Sr2PdIn2 (C2/m)

The starting structure is a calculated one from the Alexandria database (agm003392406).

Method
The geometry is from r2SCAN (our DFT code, 500 eV cutoff) under symmetry constraints. Single-point runs followed with the hybrid HSE06 (our DFT code). Values from PBEsol (our DFT code) and the machine-learned potential PET-MAD-S 1.6 follow a separate relaxation.

Computing times, on virtual CPUs of a shared AMD EPYC server
Method | k-points | One run
r2SCAN (our DFT code) | 8×8×3 | 2.6 min on 1 CPU
r2SCAN (VASP) | 8×8×3 | not given
PBEsol (our DFT code) | 8×8×3 | 80 s on 1 CPU
r2SCAN+SOC (our DFT code) | 8×8×3 | 84 s on 4 CPUs
HSE06 (our DFT code) | 8×8×3 | 84 s on 8 CPUs
HSEsol (our DFT code) | 8×8×3 | 78 s on 8 CPUs
PET-MAD-S 1.6 | n/a | under 1 s on 1 CPU
One run is the wall time to compute the 10-atom cell from scratch, at fixed geometry with those k-points, plus any analysis of its bands, orbitals and charges, which differs between methods.

HSE06 tends to make a metal's bands too wide and its moments too large, so a GGA is often nearer to measurement. The density of states is a broadened average over interpolated bands, and can be 20% or more from the value at the Fermi level itself.

Structure
{"space_group": "C2/m (No. 12)", "abc_angstrom": [11.947, 4.518, 12.076], "angles": [90, 113.86, 90], "sites": [["Sr", "4i", 0.0104, 0, 0.1644], ["Sr", "4i", 0.1919, 0, 0.6195], ["Pd", "4i", 0.3036, 0, 0.1736], ["In", "4i", 0.6865, 0, 0.0565], ["In", "4i", 0.52, 0, 0.3832]]}

Properties
Property | r2SCAN | HSE06 | PBEsol | PET-MAD-S 1.6
Formation energy (eV/atom) | −0.630 | n/a | −0.547 | −0.633
Volume per atom (Å³) | 29.80 | n/a | 28.69 | 29.70
Bulk modulus (GPa) | n/a | n/a | 40 | 38
Density of states at E_F (states/eV per atom) | 0.56 | 0.49 | 0.62 | n/a
Highest phonon at Γ (cm⁻¹) | n/a | n/a | 152 | 145

It has no band gap in r2SCAN. It has none in HSE06 or HSEsol either.

Stability
At 0 K, PET-MAD-S 1.6 finds no imaginary vibration in a supercell of 40 atoms.